Relaxed structures: SnGeSi2O8

In SnGeSi2O8, every Sn atom was replaced by Zr, Hf, W or Pb. Each began in the structure of SnGeSi2O8, and the atoms and the lattice relaxed within its symmetry.

ZrGeSi2O8 (P3), unstable to distortion according to a learned potential, relaxed in PBE (VASP):
{"group": "P3", "cell": {"a": 5.349, "c": 9.347}, "sites": [["Ge", "1a", 0, 0, 0.9353], ["O", "1a", 0, 0, 0.7499], ["O", "1c", "2/3", "1/3", 0.2253], ["O", "3d", 0.3005, 0.2679, 0.5148], ["O", "3d", 0.3465, 0.0899, 0.9936], ["Si", "1a", 0, 0, 0.577], ["Si", "1c", "2/3", "1/3", 0.0512], ["Zr", "1c", "2/3", "1/3", 0.4361]]}

HfGeSi2O8 (P3), unstable to distortion according to a learned potential, relaxed in PBE (VASP):
{"group": "P3", "cell": {"a": 5.348, "c": 9.311}, "sites": [["Ge", "1a", 0, 0, 0.9356], ["Hf", "1c", "2/3", "1/3", 0.436], ["O", "1a", 0, 0, 0.7495], ["O", "1c", "2/3", "1/3", 0.2266], ["O", "3d", 0.3024, 0.2649, 0.5138], ["O", "3d", 0.3465, 0.0898, 0.9943], ["Si", "1a", 0, 0, 0.5759], ["Si", "1c", "2/3", "1/3", 0.052]]}

WGeSi2O8 (P3), unstable to distortion according to a learned potential, relaxed in PBE (VASP):
{"group": "P3", "cell": {"a": 5.238, "c": 9.363}, "sites": [["Ge", "1a", 0, 0, 0.9347], ["O", "1a", 0, 0, 0.7489], ["O", "1c", "2/3", "1/3", 0.2266], ["O", "3d", 0.3092, 0.2765, 0.5147], ["O", "3d", 0.3466, 0.0705, 0.996], ["Si", "1a", 0, 0, 0.5763], ["Si", "1c", "2/3", "1/3", 0.0521], ["W", "1c", "2/3", "1/3", 0.4293]]}

PbGeSi2O8 (P3), unstable to distortion according to a learned potential, relaxed in PBE (VASP):
{"group": "P3", "cell": {"a": 5.276, "c": 9.345}, "sites": [["Ge", "1a", 0, 0, 0.9353], ["O", "1a", 0, 0, 0.7491], ["O", "1c", "2/3", "1/3", 0.225], ["O", "3d", 0.0203, 0.7189, 0.5137], ["O", "3d", 0.3477, 0.0781, 0.9926], ["Pb", "1c", "2/3", "1/3", 0.4426], ["Si", "1a", 0, 0, 0.5763], ["Si", "1c", "2/3", "1/3", 0.0525]]}
